Relaxed structures: AgCu2Sn4

Films of AgCu2Sn4 with (10-11) faces were cut to different thicknesses. Each has the bulk's composition, and bare surfaces. Indices refer to the conventional cell of the ordered crystal (R-3m). The in-plane lattice was held at the bulk's, and all atoms relaxed.

The (10-11) surface of AgCu2Sn4 (R-3m), 3.7 Å film, relaxed in r2SCAN:
7
Lattice="9.3883 0.0062 0 -1.0192 4.248 0 0 0 15.8718" pbc="T T F"
Sn 5.041 3.456 6.92
Sn 1.962 0.471 7.25
Ag 0.001 2.247 7.936
Cu 2.662 2.885 7.913
Cu 6.729 1.615 7.958
Sn 7.43 4.029 8.622
Sn 4.35 1.044 8.951

The (10-11) surface of AgCu2Sn4 (R-3m), 3.7 Å film, relaxed in PBEsol:
7
Lattice="9.2982 -0.0019 0 -1.0131 4.2224 0 0 0 15.8718" pbc="T T F"
Sn 4.929 3.415 6.862
Sn 1.97 0.473 7.31
Cu 6.661 1.598 7.875
Ag 0 2.233 7.936
Cu 2.636 2.865 7.997
Sn 7.327 3.991 8.562
Sn 4.368 1.048 9.009

The (10-11) surface of AgCu2Sn4 (R-3m), 7.4 Å film, relaxed in r2SCAN:
14
Lattice="9.3883 0.0062 0 -1.0192 4.248 0 0 0 19.5937" pbc="T T F"
Sn 1.677 0.402 6.905
Sn 5.111 3.473 6.974
Cu 2.531 2.854 7.847
Ag 0.009 2.248 8.224
Cu 6.699 1.607 8.289
Sn 4.192 1.006 8.566
Sn 7.398 4.021 9.043
Sn 1.994 2.725 10.55
Sn 6.22 1.492 11.027
Cu 3.712 0.891 11.305
Ag 1.015 0.244 11.369
Cu 6.862 3.892 11.747
Sn 4.281 3.273 12.62
Sn 8.735 2.096 12.688

The (10-11) surface of AgCu2Sn4 (R-3m), 7.4 Å film, relaxed in PBEsol:
14
Lattice="9.2982 -0.0019 0 -1.0131 4.2224 0 0 0 19.5937" pbc="T T F"
Sn 1.674 0.402 6.918
Sn 5.099 3.456 7.01
Cu 2.536 2.841 7.812
Ag 0.024 2.239 8.221
Cu 6.679 1.602 8.275
Sn 4.171 1.001 8.594
Sn 7.375 4.002 9.11
Sn 1.922 2.694 10.484
Sn 6.138 1.473 11
Cu 3.631 0.871 11.319
Ag 0.987 0.237 11.372
Cu 6.761 3.855 11.782
Sn 4.198 3.24 12.584
Sn 8.636 2.072 12.676

The (10-11) surface of AgCu2Sn4 (R-3m), 11.2 Å film, relaxed in r2SCAN:
21
Lattice="9.3883 0.0062 0 -1.0192 4.248 0 0 0 23.3156" pbc="T T F"
Sn 1.942 0.466 6.81
Sn 5.366 3.534 7.057
Cu 2.694 2.893 7.765
Ag 0.087 2.267 7.97
Cu 6.867 1.648 8.348
Sn 4.314 1.035 8.653
Sn 7.679 4.089 9.165
Sn 1.76 2.668 10.325
Sn 6.269 1.504 10.97
Cu 3.606 0.865 11.331
Ag 1.022 0.245 11.658
Cu 6.807 3.879 11.984
Sn 4.144 3.241 12.345
Sn 8.654 2.076 12.991
Sn 2.734 0.656 14.151
Sn 6.099 3.71 14.663
Cu 3.546 3.097 14.968
Ag 0.938 2.471 15.345
Cu 7.72 1.852 15.55
Sn 5.047 1.211 16.258
Sn 0.103 0.025 16.505

The (10-11) surface of AgCu2Sn4 (R-3m), 11.2 Å film, relaxed in PBEsol:
21
Lattice="9.2982 -0.0019 0 -1.0131 4.2224 0 0 0 23.3156" pbc="T T F"
Sn 1.904 0.457 6.818
Sn 5.311 3.507 7.096
Cu 2.663 2.872 7.75
Ag 0.063 2.248 7.941
Cu 6.808 1.633 8.366
Sn 4.257 1.021 8.687
Sn 7.647 4.067 9.226
Sn 1.685 2.637 10.289
Sn 6.225 1.493 10.975
Cu 3.562 0.855 11.312
Ag 1.012 0.243 11.658
Cu 6.747 3.852 12.004
Sn 4.085 3.213 12.341
Sn 8.624 2.069 13.027
Sn 2.662 0.639 14.09
Sn 6.052 3.685 14.628
Cu 3.501 3.073 14.949
Ag 0.948 2.46 15.374
Cu 7.646 1.835 15.565
Sn 4.998 1.199 16.22
Sn 0.12 0.029 16.498
